Relaxed structures: HfZrO4

Hydrostatic pressure was applied to HfZrO4. The atoms and the lattice relaxed at each pressure.

HfZrO4 (P-4m2), relaxed in r2SCAN (VASP):
{"group": "P-4m2", "cell": {"a": 3.582, "c": 5.2}, "sites": [["Hf", "1a", 0, 0, 0], ["O", "2g", 0, 0.5, 0.1948], ["O", "2g", 0, 0.5, 0.6997], ["Zr", "1c", 0.5, 0.5, 0.5]]}

HfZrO4 (P-4m2), relaxed in vdW-DF3-opt2 (Quantum ESPRESSO):
{"group": "P-4m2", "cell": {"a": 3.59, "c": 5.205}, "sites": [["Hf", "1a", 0, 0, 0], ["O", "2g", 0, 0.5, 0.1968], ["O", "2g", 0, 0.5, 0.7007], ["Zr", "1c", 0.5, 0.5, 0.5]]}

HfZrO4 (P-4m2), at 2.5 GPa, relaxed in r2SCAN (VASP):
{"group": "P-4m2", "cell": {"a": 3.57, "c": 5.168}, "sites": [["Hf", "1a", 0, 0, 0], ["O", "2g", 0, 0.5, 0.1976], ["O", "2g", 0, 0.5, 0.7025], ["Zr", "1c", 0.5, 0.5, 0.5]]}

HfZrO4 (P-4m2), at 2.5 GPa, relaxed in PBEsol (VASP):
{"group": "P-4m2", "cell": {"a": 3.558, "c": 5.123}, "sites": [["Hf", "1a", 0, 0, 0], ["O", "2g", 0, 0.5, 0.2031], ["O", "2g", 0, 0.5, 0.7074], ["Zr", "1c", 0.5, 0.5, 0.5]]}

HfZrO4 (P-4m2), at 2.5 GPa, relaxed in LDA (Quantum ESPRESSO):
{"group": "P-4m2", "cell": {"a": 3.536, "c": 5.071}, "sites": [["Hf", "1a", 0, 0, 0], ["O", "2g", 0, 0.5, 0.2087], ["O", "2g", 0, 0.5, 0.7117], ["Zr", "1c", 0.5, 0.5, 0.5]]}

HfZrO4 (P-4m2), at 2.5 GPa, relaxed in vdW-DF3-opt2 (Quantum ESPRESSO):
{"group": "P-4m2", "cell": {"a": 3.578, "c": 5.172}, "sites": [["Hf", "1a", 0, 0, 0], ["O", "2g", 0, 0.5, 0.1996], ["O", "2g", 0, 0.5, 0.7035], ["Zr", "1c", 0.5, 0.5, 0.5]]}

HfZrO4 (P-4m2), at 5 GPa, relaxed in r2SCAN (VASP):
{"group": "P-4m2", "cell": {"a": 3.559, "c": 5.138}, "sites": [["Hf", "1a", 0, 0, 0], ["O", "2g", 0, 0.5, 0.2004], ["O", "2g", 0, 0.5, 0.7053], ["Zr", "1c", 0.5, 0.5, 0.5]]}

HfZrO4 (P-4m2), at 5 GPa, relaxed in LDA (Quantum ESPRESSO):
{"group": "P-4m2", "cell": {"a": 3.526, "c": 5.046}, "sites": [["Hf", "1a", 0, 0, 0], ["O", "2g", 0, 0.5, 0.2112], ["O", "2g", 0, 0.5, 0.7141], ["Zr", "1c", 0.5, 0.5, 0.5]]}

HfZrO4 (P-4m2), at 5 GPa, relaxed in vdW-DF3-opt2 (Quantum ESPRESSO):
{"group": "P-4m2", "cell": {"a": 3.567, "c": 5.142}, "sites": [["Hf", "1a", 0, 0, 0], ["O", "2g", 0, 0.5, 0.2023], ["O", "2g", 0, 0.5, 0.7062], ["Zr", "1c", 0.5, 0.5, 0.5]]}

HfZrO4 (P-4m2), at 10 GPa, relaxed in r2SCAN (VASP):
{"group": "P-4m2", "cell": {"a": 3.539, "c": 5.087}, "sites": [["Hf", "1a", 0, 0, 0], ["O", "2g", 0, 0.5, 0.2052], ["O", "2g", 0, 0.5, 0.7101], ["Zr", "1c", 0.5, 0.5, 0.5]]}

HfZrO4 (P-4m2), at 10 GPa, relaxed in PBEsol (VASP):
{"group": "P-4m2", "cell": {"a": 3.526, "c": 5.046}, "sites": [["Hf", "1a", 0, 0, 0], ["O", "2g", 0, 0.5, 0.211], ["O", "2g", 0, 0.5, 0.7152], ["Zr", "1c", 0.5, 0.5, 0.5]]}

HfZrO4 (P-4m2), at 10 GPa, relaxed in LDA (Quantum ESPRESSO):
{"group": "P-4m2", "cell": {"a": 3.506, "c": 5.003}, "sites": [["Hf", "1a", 0, 0, 0], ["O", "2g", 0, 0.5, 0.2161], ["O", "2g", 0, 0.5, 0.719], ["Zr", "1c", 0.5, 0.5, 0.5]]}

HfZrO4 (P-4m2), at 10 GPa, relaxed in vdW-DF3-opt2 (Quantum ESPRESSO):
{"group": "P-4m2", "cell": {"a": 3.545, "c": 5.089}, "sites": [["Hf", "1a", 0, 0, 0], ["O", "2g", 0, 0.5, 0.2072], ["O", "2g", 0, 0.5, 0.7112], ["Zr", "1c", 0.5, 0.5, 0.5]]}
